Relaxed structures: Y2Si2O7

One point defect at a time was put into Y2Si2O7: O vacancy (site 1 of 3); Si vacancy; Y interstitial. The perfect cell has 33 atoms. Its lattice was held, and the atoms relaxed.

A neutral O vacancy (site 1 of 3) in Y2Si2O7 (C2/m), 33-atom cell, relaxed in PBEsol (VASP):
32
Lattice="-5.8856 0 -4.6392 -4.3951 4.4829 4.6405 4.3951 4.4829 -4.6405" pbc="T T T"
Si -0.536 4.557 -7.387
O -1.984 3.935 -6.647
Si -3.579 4.352 -6.455
O 0.437 4.533 -6.003
O -3.783 5.754 -5.616
O -4.04 3.037 -5.548
Y -2.281 1.848 -4.851
Y -5.853 6.232 -4.661
Y -2.492 7.296 -4.6
O -0.94 3.135 -3.645
O -1.089 5.831 -3.581
O -4.492 7.667 -3.649
O -5.376 4.48 -3.312
O 1.583 4.475 -3.279
Si -1.33 4.443 -2.732
O -2.93 4.284 -2.399
Si -4.493 4.437 -1.942
O -7.405 4.54 -1.322
O -0.547 4.464 -1.299
O -4.687 5.821 -1.08
O -1.357 7.67 -1.12
O -1.468 1.394 -1.009
O -4.864 3.137 -1.012
Y -3.347 7.291 -0.058
Y -3.479 1.724 0.017
Y -0.1 2.717 0.085
O -2.106 3.183 1.047
O -1.966 5.885 1.004
O -6.332 4.642 1.253
Si -2.346 4.564 1.903
O -3.93 4.676 2.29
Si -5.522 4.586 2.677

A neutral Si vacancy in Y2Si2O7 (C2/m), 33-atom cell, spin-polarized, relaxed in PBEsol (VASP):
32
Lattice="-5.8856 0 -4.6392 -4.3951 4.4829 4.6405 4.3951 4.4829 -4.6405" pbc="T T T"
Si -0.428 4.488 -7.429
O -2.031 4.488 -7.096
Si -3.614 4.488 -6.649
O 0.368 4.488 -6.025
O -3.889 3.159 -5.72
O -3.889 5.817 -5.72
Y -2.525 1.889 -4.671
Y -2.525 7.087 -4.671
O -4.45 1.351 -3.655
O -1.123 3.175 -3.672
O -1.123 5.801 -3.672
O -4.45 7.624 -3.655
O 1.438 4.488 -3.393
O -5.5 4.488 -3.318
Si -1.434 4.488 -2.74
O -3.046 4.488 -2.362
Si -4.637 4.488 -1.928
O -0.577 4.488 -1.348
O -1.585 1.684 -1.159
O -7.35 4.488 -1.204
O -1.585 7.292 -1.159
O -4.932 3.155 -1.005
O -4.932 5.821 -1.005
Y -3.431 1.736 -0.107
Y -0.099 2.722 -0.075
Y -0.099 6.253 -0.075
Y -3.431 7.239 -0.107
O -2.109 3.128 1.122
O -2.109 5.847 1.122
Si -2.221 4.488 1.991
O -5.032 4.488 2.279
O -3.81 4.488 2.819

A neutral Y interstitial in Y2Si2O7 (C2/m), 33-atom cell, spin-polarized, relaxed in PBEsol (VASP):
34
Lattice="-5.8856 0 -4.6392 -4.3951 4.4829 4.6405 4.3951 4.4829 -4.6405" pbc="T T T"
Si -0.509 4.617 -7.196
Si -3.603 4.499 -6.522
O -1.986 4.942 -6.517
O -4.158 5.913 -5.952
O 0.487 4.371 -5.908
O -3.834 3.177 -5.608
Y -2.33 6.927 -5.241
Y -2.532 1.598 -4.716
O -1.282 3.057 -3.629
O -1.024 5.772 -3.6
O -4.498 1.373 -3.538
O 1.789 4.318 -3.411
O -5.367 4.374 -3.273
O -4.929 7.698 -3.347
Si -1.372 4.411 -2.742
O -2.943 4.611 -2.32
Y -2.943 6.962 -2.32
Si -4.514 4.411 -1.897
O -0.519 4.374 -1.367
O -0.956 7.698 -1.292
O -7.675 4.318 -1.228
O -1.388 1.373 -1.102
O -4.604 3.057 -1.01
O -4.862 5.772 -1.04
Y 0 2.734 0
Y 0 6.224 0
Y -3.354 1.598 0.077
Y -3.555 6.927 0.602
O -2.051 3.177 0.969
O -6.373 4.371 1.269
O -1.728 5.913 1.312
Si -2.283 4.499 1.883
O -3.9 4.942 1.878
Si -5.377 4.617 2.557
